Relaxed structures: MgIn2Se4

Sheets with different numbers of (0001) layers were taken from layered MgIn2Se4, stacked as in the bulk. Indices refer to the conventional cell of the ordered crystal (R-3m). Each sheet stands free in vacuum, and its atoms and in-plane lattice relaxed.

A sheet of MgIn2Se4 (R-3m), 1 layer, relaxed in PBE+D3(BJ) (VASP):
7
Lattice="4.0666 0 0 -2.0333 3.5218 0 0 0 23.1766" pbc="T T F"
Se 0 0 6.486
In 2.033 1.174 7.738
Se 2.033 1.174 10.254
Mg 0 0 11.588
Se 0 2.348 12.923
In 0 2.348 15.438
Se 0 0 16.69

A sheet of MgIn2Se4 (R-3m), 2 layers, relaxed in PBE+D3(BJ) (VASP):
14
Lattice="4.0685 0 0 -2.0342 3.5234 0 0 0 36.3707" pbc="T T F"
Se 0 0 6.489
In 2.034 1.174 7.74
Se 2.034 1.174 10.255
Mg 0 0 11.588
Se 0 2.349 12.92
In 0 2.349 15.435
Se 0 0 16.678
Se 0 2.349 19.693
In 0 0 20.936
Se 0 0 23.451
Mg 0 2.349 24.783
Se 2.034 1.174 26.116
In 2.034 1.174 28.631
Se 0 2.349 29.882
